Relaxed structures: In3AlO6

In In3AlO6, one In atom in 12 (site 3 of 3) was replaced by Cd or Hg. All runs used one cell of 40 atoms, in which the atoms and the lattice relaxed.

Cd substituting for In (site 3 of 3) in In3AlO6 (R3), 1 in 12, spin-polarized, relaxed in r2SCAN (VASP):
{"group": "R3", "cell": {"a": 10.676, "c": 14.126}, "sites": [["Al", "3a", 0, 0, 0.8485], ["Al", "9b", 0.0018, 0.5007, 0.8487], ["Cd", "3a", 0, 0, 0.6303], ["In", "3a", 0, 0, 0.1402], ["In", "3a", 0, 0, 0.3566], ["In", "9b", 0.0004, 0.5, 0.6355], ["In", "9b", 0.0009, 0.4992, 0.1419], ["In", "9b", 0.0025, 0.5018, 0.3565], ["O", "9b", 0.0069, 0.8618, 0.7609], ["O", "9b", 0.0076, 0.3637, 0.7557], ["O", "9b", 0.0197, 0.166, 0.248], ["O", "9b", 0.0218, 0.6688, 0.2493], ["O", "9b", 0.0222, 0.8258, 0.0903], ["O", "9b", 0.138, 0.4701, 0.2477], ["O", "9b", 0.1643, 0.0194, 0.9161], ["O", "9b", 0.1736, 0.6964, 0.0909]]}

Cd substituting for In (site 3 of 3) in In3AlO6 (R3), 1 in 12, spin-polarized, relaxed in PBE (Quantum ESPRESSO):
{"group": "R3", "cell": {"a": 10.77, "c": 14.283}, "sites": [["Al", "3a", 0, 0, 0.8483], ["Al", "9b", 0.0018, 0.5005, 0.8489], ["Cd", "3a", 0, 0, 0.6294], ["In", "3a", 0, 0, 0.1406], ["In", "3a", 0, 0, 0.3569], ["In", "9b", 0.0006, 0.5001, 0.6356], ["In", "9b", 0.0009, 0.4993, 0.1425], ["In", "9b", 0.0028, 0.502, 0.357], ["O", "9b", 0.0062, 0.8609, 0.7609], ["O", "9b", 0.0071, 0.3631, 0.7552], ["O", "9b", 0.0188, 0.1654, 0.2479], ["O", "9b", 0.0214, 0.6687, 0.2494], ["O", "9b", 0.0222, 0.8263, 0.0901], ["O", "9b", 0.1377, 0.4706, 0.2473], ["O", "9b", 0.1644, 0.019, 0.9161], ["O", "9b", 0.1731, 0.6958, 0.0907]]}

Hg substituting for In (site 3 of 3) in In3AlO6 (R3), 1 in 12, spin-polarized, relaxed in r2SCAN (VASP):
{"group": "R3", "cell": {"a": 10.689, "c": 14.131}, "sites": [["Al", "3a", 0, 0, 0.8491], ["Al", "9b", 0.0028, 0.502, 0.8481], ["Hg", "3a", 0, 0, 0.6272], ["In", "3a", 0, 0, 0.1405], ["In", "3a", 0, 0, 0.3569], ["In", "9b", 0.0002, 0.4997, 0.6352], ["In", "9b", 0.0004, 0.499, 0.1414], ["In", "9b", 0.0013, 0.5014, 0.3566], ["O", "9b", 0.0075, 0.3637, 0.7556], ["O", "9b", 0.0088, 0.8618, 0.7621], ["O", "9b", 0.0197, 0.1658, 0.2481], ["O", "9b", 0.0217, 0.6687, 0.2493], ["O", "9b", 0.0227, 0.8264, 0.0903], ["O", "9b", 0.1353, 0.4669, 0.2479], ["O", "9b", 0.1646, 0.0197, 0.9164], ["O", "9b", 0.1733, 0.6962, 0.0911]]}

Hg substituting for In (site 3 of 3) in In3AlO6 (R3), 1 in 12, spin-polarized, relaxed in PBE (Quantum ESPRESSO):
{"group": "R3", "cell": {"a": 10.784, "c": 14.291}, "sites": [["Al", "3a", 0, 0, 0.8492], ["Al", "9b", 0.0029, 0.5021, 0.8482], ["Hg", "3a", 0, 0, 0.6276], ["In", "3a", 0, 0, 0.1411], ["In", "3a", 0, 0, 0.3575], ["In", "9b", 0.0002, 0.4996, 0.6354], ["In", "9b", 0.0006, 0.499, 0.1419], ["In", "9b", 0.0012, 0.5014, 0.3571], ["O", "9b", 0.007, 0.3631, 0.7551], ["O", "9b", 0.0082, 0.8609, 0.762], ["O", "9b", 0.019, 0.1654, 0.248], ["O", "9b", 0.0209, 0.6682, 0.2492], ["O", "9b", 0.0227, 0.827, 0.0901], ["O", "9b", 0.1354, 0.4676, 0.2475], ["O", "9b", 0.1649, 0.0192, 0.9162], ["O", "9b", 0.1728, 0.6957, 0.0908]]}
